Relaxed structures: PtSn2

Biaxial strain was applied to PtSn2 in the (001) plane. Positive strain is tensile. The atoms and the rest of the lattice relaxed, so that the only stress is the imposed one.

PtSn2 (Fm-3m), -0.8% biaxial strain in the (001) plane, relaxed in PBEsol (VASP):
{"group": "I4/mmm", "cell": {"a": 4.526, "c": 6.516}, "sites": [["Pt", "2a", 0, 0, 0], ["Sn", "4d", 0, 0.5, 0.25]]}

PtSn2 (Fm-3m), -1.6% biaxial strain in the (001) plane, relaxed in PBEsol (VASP):
{"group": "I4/mmm", "cell": {"a": 4.489, "c": 6.58}, "sites": [["Pt", "2a", 0, 0, 0], ["Sn", "4d", 0, 0.5, 0.25]]}

PtSn2 (Fm-3m), -2.4% biaxial strain in the (001) plane, relaxed in PBEsol (VASP):
{"group": "I4/mmm", "cell": {"a": 4.453, "c": 6.641}, "sites": [["Pt", "2a", 0, 0, 0], ["Sn", "4d", 0, 0.5, 0.25]]}

PtSn2 (Fm-3m), -2.4% biaxial strain in the (001) plane, other dimensions held, relaxed in PBEsol (VASP):
{"group": "I4/mmm", "cell": {"a": 4.453, "c": 6.452}, "sites": [["Pt", "2a", 0, 0, 0], ["Sn", "4d", 0, 0.5, 0.25]]}
